Relaxed structures: SrScAs

Films of SrScAs were cut with (100) or (101) faces. Each has the bulk's composition, and bare surfaces. Indices refer to the conventional cell of the ordered crystal (P4/nmm). The in-plane lattice was held at the bulk's, and all atoms relaxed.

The (101) surface of SrScAs (P4/nmm), 11.6 Å film, relaxed in r2SCAN:
18
Lattice="10.6557 0 0 0 4.2773 0 0 0 24.1167" pbc="T T F"
As 7.989 0 6.559
Sc 9.47 2.139 6.919
Sr 5.945 2.139 7.873
Sr 1.775 0 8.593
Sc 8.704 0 9.153
As 10.287 2.139 9.692
As 6.234 0 10.36
Sc 7.88 2.139 11.115
Sr 4.221 2.139 11.827
Sr 0.03 0 12.29
Sc 7.027 0 13.002
As 8.674 2.139 13.757
As 4.62 0 14.425
Sc 6.203 2.139 14.964
Sr 2.476 2.139 15.524
Sr 8.962 0 16.244
Sc 5.437 0 17.198
As 6.919 2.139 17.558

The (101) surface of SrScAs (P4/nmm), 11.6 Å film, relaxed in PBEsol:
18
Lattice="10.2408 0 0 0 4.2437 0 0 0 24.1167" pbc="T T F"
As 7.84 0 6.611
Sc 9.299 2.122 7.037
Sr 5.805 2.122 7.876
Sr 1.864 0 8.625
Sc 8.452 0 9.213
As 10.031 2.122 9.792
As 5.966 0 10.345
Sc 7.6 2.122 11.132
Sr 3.995 2.122 11.795
Sr 0.091 0 12.322
Sc 6.727 0 12.985
As 8.36 2.122 13.772
As 4.296 0 14.324
Sc 5.875 2.122 14.904
Sr 2.222 2.122 15.491
Sr 8.522 0 16.24
Sc 5.028 0 17.08
As 6.486 2.122 17.506
